Relaxed structures: HfNbSn

In HfNbSn, every Nb atom was replaced by V, Mo or W. Each began in the structure of HfNbSn, and the atoms and the lattice relaxed within its symmetry.

HfNbSn (I4/mmm), relaxed in PBEsol (our DFT code):
{"group": "I4/mmm", "cell": {"a": 4.013, "c": 15.168}, "sites": [["Hf", "4e", 0, 0, 0.1702], ["Nb", "4c", 0, 0.5, 0], ["Sn", "4e", 0, 0, 0.3612]]}

HfNbSn (I4/mmm), relaxed in BLYP (VASP):
{"group": "I4/mmm", "cell": {"a": 4.151, "c": 15.361}, "sites": [["Hf", "4e", 0, 0, 0.1635], ["Nb", "4c", 0, 0.5, 0], ["Sn", "4e", 0, 0, 0.3577]]}

HfNbSn (I4/mmm), relaxed in N12 (VASP):
{"group": "I4/mmm", "cell": {"a": 3.971, "c": 15.417}, "sites": [["Hf", "4e", 0, 0, 0.1768], ["Nb", "4c", 0, 0.5, 0], ["Sn", "4e", 0, 0, 0.3634]]}

HfNbSn (I4/mmm), relaxed in r2SCAN+SOC (our DFT code):
{"group": "I4/mmm", "cell": {"a": 4.052, "c": 15.249}, "sites": [["Hf", "4e", 0, 0, 0.1694], ["Nb", "4c", 0, 0.5, 0], ["Sn", "4e", 0, 0, 0.3607]]}

HfNbSn (I4/mmm), relaxed in HSE06 (our DFT code):
{"group": "I4/mmm", "cell": {"a": 4.033, "c": 15.302}, "sites": [["Hf", "4e", 0, 0, 0.1716], ["Nb", "4c", 0, 0.5, 0], ["Sn", "4e", 0, 0, 0.3624]]}

HfNbSn (I4/mmm), relaxed in rev-vdW-DF2 (CP2K):
{"group": "I4/mmm", "cell": {"a": 4.085, "c": 15.281}, "sites": [["Hf", "4e", 0, 0, 0.1668], ["Nb", "4c", 0, 0.5, 0], ["Sn", "4e", 0, 0, 0.3587]]}

HfVSn (I4/mmm), relaxed in PBEsol (our DFT code):
{"group": "I4/mmm", "cell": {"a": 3.886, "c": 14.865}, "sites": [["Hf", "4e", 0, 0, 0.1748], ["Sn", "4e", 0, 0, 0.3706], ["V", "4c", 0, 0.5, 0]]}

HfVSn (I4/mmm), relaxed in BLYP (VASP):
{"group": "I4/mmm", "cell": {"a": 4.059, "c": 14.839}, "sites": [["Hf", "4e", 0, 0, 0.1636], ["Sn", "4e", 0, 0, 0.3656], ["V", "4c", 0, 0.5, 0]]}

HfVSn (I4/mmm), relaxed in r2SCAN+SOC (our DFT code):
{"group": "I4/mmm", "cell": {"a": 3.925, "c": 14.904}, "sites": [["Hf", "4e", 0, 0, 0.1732], ["Sn", "4e", 0, 0, 0.37], ["V", "4c", 0, 0.5, 0]]}

HfVSn (I4/mmm), relaxed in HSE06 (our DFT code):
{"group": "I4/mmm", "cell": {"a": 3.895, "c": 15.046}, "sites": [["Hf", "4e", 0, 0, 0.1763], ["Sn", "4e", 0, 0, 0.3718], ["V", "4c", 0, 0.5, 0]]}

HfVSn (I4/mmm), relaxed in rev-vdW-DF2 (CP2K):
{"group": "I4/mmm", "cell": {"a": 3.966, "c": 14.907}, "sites": [["Hf", "4e", 0, 0, 0.1708], ["Sn", "4e", 0, 0, 0.3683], ["V", "4c", 0, 0.5, 0]]}

HfMoSn (I4/mmm), relaxed in PBEsol (our DFT code):
{"group": "I4/mmm", "cell": {"a": 4.087, "c": 14.184}, "sites": [["Hf", "4e", 0, 0, 0.1516], ["Mo", "4c", 0, 0.5, 0], ["Sn", "4e", 0, 0, 0.3596]]}

HfMoSn (I4/mmm), relaxed in BLYP (VASP):
{"group": "I4/mmm", "cell": {"a": 4.364, "c": 13.983}, "sites": [["Hf", "4e", 0, 0, 0.1319], ["Mo", "4c", 0, 0.5, 0], ["Sn", "4e", 0, 0, 0.3553]]}

HfMoSn (I4/mmm), relaxed in r2SCAN+SOC (our DFT code):
{"group": "I4/mmm", "cell": {"a": 4.123, "c": 14.27}, "sites": [["Hf", "4e", 0, 0, 0.151], ["Mo", "4c", 0, 0.5, 0], ["Sn", "4e", 0, 0, 0.3595]]}

HfMoSn (I4/mmm), relaxed in HSE06 (our DFT code):
{"group": "I4/mmm", "cell": {"a": 4.113, "c": 14.271}, "sites": [["Hf", "4e", 0, 0, 0.1527], ["Mo", "4c", 0, 0.5, 0], ["Sn", "4e", 0, 0, 0.3616]]}

HfMoSn (I4/mmm), relaxed in rev-vdW-DF2 (CP2K):
{"group": "I4/mmm", "cell": {"a": 4.264, "c": 13.981}, "sites": [["Hf", "4e", 0, 0, 0.1343], ["Mo", "4c", 0, 0.5, 0], ["Sn", "4e", 0, 0, 0.3529]]}

HfWSn (I4/mmm), unstable to distortion according to a learned potential, relaxed in PBEsol (our DFT code):
{"group": "I4/mmm", "cell": {"a": 4.073, "c": 14.273}, "sites": [["Hf", "4e", 0, 0, 0.1532], ["Sn", "4e", 0, 0, 0.359], ["W", "4c", 0, 0.5, 0]]}

HfWSn (I4/mmm), unstable to distortion according to a learned potential, relaxed in BLYP (VASP):
{"group": "I4/mmm", "cell": {"a": 4.318, "c": 14.181}, "sites": [["Hf", "4e", 0, 0, 0.1367], ["Sn", "4e", 0, 0, 0.3552], ["W", "4c", 0, 0.5, 0]]}

HfWSn (I4/mmm), unstable to distortion according to a learned potential, relaxed in N12 (VASP):
{"group": "I4/mmm", "cell": {"a": 4.053, "c": 14.306}, "sites": [["Hf", "4e", 0, 0, 0.156], ["Sn", "4e", 0, 0, 0.3594], ["W", "4c", 0, 0.5, 0]]}

HfWSn (I4/mmm), unstable to distortion according to a learned potential, relaxed in r2SCAN+SOC (our DFT code):
{"group": "I4/mmm", "cell": {"a": 4.099, "c": 14.359}, "sites": [["Hf", "4e", 0, 0, 0.1532], ["Sn", "4e", 0, 0, 0.3593], ["W", "4c", 0, 0.5, 0]]}

HfWSn (I4/mmm), unstable to distortion according to a learned potential, relaxed in HSE06 (our DFT code):
{"group": "I4/mmm", "cell": {"a": 4.1, "c": 14.338}, "sites": [["Hf", "4e", 0, 0, 0.1537], ["Sn", "4e", 0, 0, 0.3606], ["W", "4c", 0, 0.5, 0]]}

HfWSn (I4/mmm), unstable to distortion according to a learned potential, relaxed in rev-vdW-DF2 (CP2K):
{"group": "I4/mmm", "cell": {"a": 4.151, "c": 14.359}, "sites": [["Hf", "4e", 0, 0, 0.1473], ["Sn", "4e", 0, 0, 0.3559], ["W", "4c", 0, 0.5, 0]]}

HfMoSn (I4/mmm), held on the lattice of HfNbSn, relaxed in r2SCAN (our DFT code):
{"group": "I4/mmm", "cell": {"a": 4.052, "c": 15.262}, "sites": [["Hf", "4e", 0, 0, 0.1568], ["Mo", "4c", 0, 0.5, 0], ["Sn", "4e", 0, 0, 0.3623]]}

HfMoSn (I4/mmm), held on the lattice of HfNbSn, relaxed in PBEsol (our DFT code):
{"group": "I4/mmm", "cell": {"a": 4.013, "c": 15.168}, "sites": [["Hf", "4e", 0, 0, 0.1591], ["Mo", "4c", 0, 0.5, 0], ["Sn", "4e", 0, 0, 0.3629]]}

HfMoSn (I4/mmm), held on the lattice of HfNbSn, relaxed in BLYP (VASP):
{"group": "I4/mmm", "cell": {"a": 4.151, "c": 15.361}, "sites": [["Hf", "4e", 0, 0, 0.1396], ["Mo", "4c", 0, 0.5, 0], ["Sn", "4e", 0, 0, 0.3562]]}

HfMoSn (I4/mmm), held on the lattice of HfNbSn, relaxed in r2SCAN+SOC (our DFT code):
{"group": "I4/mmm", "cell": {"a": 4.052, "c": 15.25}, "sites": [["Hf", "4e", 0, 0, 0.1567], ["Mo", "4c", 0, 0.5, 0], ["Sn", "4e", 0, 0, 0.362]]}

HfMoSn (I4/mmm), held on the lattice of HfNbSn, relaxed in HSE06 (our DFT code):
{"group": "I4/mmm", "cell": {"a": 4.034, "c": 15.301}, "sites": [["Hf", "4e", 0, 0, 0.1615], ["Mo", "4c", 0, 0.5, 0], ["Sn", "4e", 0, 0, 0.3645]]}

HfMoSn (I4/mmm), held on the lattice of HfNbSn, relaxed in rev-vdW-DF2 (CP2K):
{"group": "I4/mmm", "cell": {"a": 4.089, "c": 15.262}, "sites": [["Hf", "4e", 0, 0, 0.1463], ["Mo", "4c", 0, 0.5, 0], ["Sn", "4e", 0, 0, 0.3554]]}
